Orthorhombic Gd2Pd4Si3Ge from first principles

Gd2Pd4Si3Ge was built from GdPd2Si2 (I4/mmm) by replacing 25% of the Si by Ge in an ordered pattern.

How was it computed?
The geometry is from PBEsol (420 eV cutoff) under symmetry constraints. Values from the hybrid HSE06 and the machine-learned potential SevenNet-0 follow a separate relaxation.

Computing times, on virtual CPUs of a shared AMD EPYC server
Method | k-points | One run
PBEsol | 9×9×7 | 2.5 min on 2 CPUs
HSE06 | 9×9×7 | 2.6 min on 16 CPUs
HISS | 9×9×7 | 3 min on 16 CPUs
SevenNet-0 | n/a | under 1 s on 1 CPU
One run is the wall time to compute the 10-atom cell from scratch, at fixed geometry with those k-points, plus any analysis of its bands, orbitals and charges, which differs between methods.

PBEsol: Without U the 4f levels lie too near the Fermi level. HSE06: An open 4f shell can settle in one of several states, which need not be the lowest. HSE06 tends to make a metal's bands too wide and its moments too large, so a GGA is often nearer to measurement. The density of states is a broadened average over interpolated bands, and can be 20% or more from the value at the Fermi level itself. Bulk Gd2Pd4Si3Ge was computed with parallel spins. At its relaxed geometry under PBEsol, the lower of two antiparallel starts ends within 15 meV per magnetic atom, so the true order is left open.

What does the calculation predict?
Property | PBEsol | HSE06 | SevenNet-0
Formation energy (eV/atom) | −0.970 | −1.019 | −0.932
Spin moment per atom (μB) | 1.41 | 1.43 | n/a
Volume per atom (Å³) | 17.08 | 17.47 | 17.82
Bulk modulus (GPa) | 136 | n/a | 122
Density of states within 0.4 eV of E_F (states/eV per atom) | 0.61 | 0.38 | n/a
Shear modulus (GPa) | 54 | n/a | 35

It has no band gap in PBEsol. It has none in HSE06 or HISS either.

What is known of its stability?
At 0 K, PBEsol finds no imaginary vibration at the zone centre.

Where are the atoms?
Orthorhombic, Amm2 (No. 38), with a = 5.868 Å, b = 5.844 Å, c = 9.963 Å
Ge 2a (0, 0, 0.612)
Si 2b (1/2, 0, 0.119), 2b (1/2, 0, 0.885), 2a (0, 0, 0.374)
Pd 8f (0.254, 0.249, 0.252)
Gd 2a (0, 0, 0.001), 2b (1/2, 0, 0.499)